ZrNbAlC (P-6m2)

This crystal was modelled from TiNbAlC (P-6m2; itself made from Ti2AlC by substitution) by replacing Ti by Zr.

Method
r2SCAN: meta-GGA DFT (our DFT code), gave the structure
PBEsol: plane-wave DFT (our DFT code), relaxed for itself
PET-OMAD-S: machine-learned potential, relaxed for itself
LDA: plane-wave DFT (VASP), relaxed for itself

Computing times, on virtual CPUs of a shared Intel Xeon (Granite Rapids) server
Method | k-points | One run
r2SCAN (our DFT code) | 13×13×3 | 95 s on 1 CPU
PBEsol (our DFT code) | 13×13×3 | 58 s on 1 CPU
LDA (VASP) | 13×13×3 | not given
r2SCAN+D3(BJ)-ATM+SOC (our DFT code) | 13×13×3 | 3.2 min on 2 CPUs
PET-OMAD-S | n/a | under 1 s on 1 CPU
One run is the wall time to compute the 8-atom cell from scratch, at fixed geometry with those k-points, plus any analysis of its bands, orbitals and charges, which differs between methods.

The formation energy's elemental references include diamond-cubic C. The density of states is a broadened average over interpolated bands, and can be 20% or more from the value at the Fermi level itself.

Structure
data_ZrNbAlC
_symmetry_space_group_name_H-M 'P-6m2'
_symmetry_Int_Tables_number 187
_cell_length_a 3.195
_cell_length_b 3.195
_cell_length_c 14.296
_cell_angle_alpha 90
_cell_angle_beta 90
_cell_angle_gamma 120
loop_
_atom_site_label
_atom_site_fract_x
_atom_site_fract_y
_atom_site_fract_z
C1 0 0 0.2605
Al1 0.3333 0.6667 0.5
Al2 0.6667 0.3333 0
Zr1 0.3333 0.6667 0.1674
Nb1 0.6667 0.3333 0.3451

Properties
Formation energy (eV/atom): r2SCAN gives −0.700, PBEsol gives −0.654, PET-OMAD-S gives −0.650, LDA gives −0.635
Volume per atom (Å³): r2SCAN gives 15.80, PBEsol gives 15.49, PET-OMAD-S gives 15.50, LDA gives 15.32
Bulk modulus (GPa): PBEsol gives 160, PET-OMAD-S gives 136
Density of states at E_F (states/eV per atom): r2SCAN gives 0.37, PBEsol gives 0.38, LDA gives 0.37
Shear modulus (GPa): PBEsol gives 104, PET-OMAD-S gives 91
Debye temperature from elasticity (K): PBEsol gives 552, PET-OMAD-S gives 515

It has no band gap in r2SCAN, and the states at the Fermi level are mainly Zr d and Nb d.

Stability
At 0 K, r2SCAN finds no imaginary vibration at the zone centre.